Monoclinic La2MnAlO6 from first principles

This crystal was derived from La2FeAlO6 (C2/m; itself made from LaAlO3 by substitution) by replacing Fe by Mn.

The geometry is from PBEsol (VASP, 520 eV cutoff) under symmetry constraints. Single-point runs followed with SCAN (VASP). Values from the machine-learned potential MACE-MPA-0 follow a separate relaxation.

Computing times, on virtual CPUs of a shared server
Method | k-points | One run
PBEsol (VASP) | 7×7×7 | 3.2 min on 12 CPUs
SCAN (VASP) | 7×7×7 | 5.2 min on 12 CPUs
MACE-MPA-0 | n/a | under 1 s on 1 CPU
One run is the wall time to compute the 10-atom cell from scratch, at fixed geometry with those k-points, plus any analysis of its bands, orbitals and charges, which differs between methods.

The formation energy's elemental references include antiferromagnetic fcc Mn. The spins were started parallel, and another order may lie lower.

The crystal is monoclinic (C2/m). Its primitive cell in JSON:
{"lattice_angstrom": [[2.7869, -2.7267, 3.7727], [2.7869, 2.7267, 3.7727], [-5.5257, 0.0, -0.0384]], "species": ["O", "O", "O", "O", "O", "O", "Al", "Mn", "La", "La"], "fractional": [[0.2938, 0.7787, 0.276], [0.7787, 0.2938, 0.276], [0.7062, 0.2213, 0.724], [0.2213, 0.7062, 0.724], [0.7513, 0.7513, 0.1844], [0.2487, 0.2487, 0.8156], [0.5, 0.5, 0.0], [0.0, 0.0, 0.5], [0.7512, 0.7512, 0.7461], [0.2488, 0.2488, 0.2539]]}

Band gap (eV): PBEsol gives 0.00, SCAN gives 0.33
Formation energy (eV/atom): PBEsol gives −3.047
Spin moment per atom (μB): PBEsol gives 0.40, SCAN gives 0.40
Volume per atom (Å³): PBEsol gives 11.31, MACE-MPA-0 gives 11.96

It has no band gap in PBEsol, and the states at the Fermi level are mainly Mn d and O p.

At 0 K, MACE-MPA-0 finds it unstable against strain.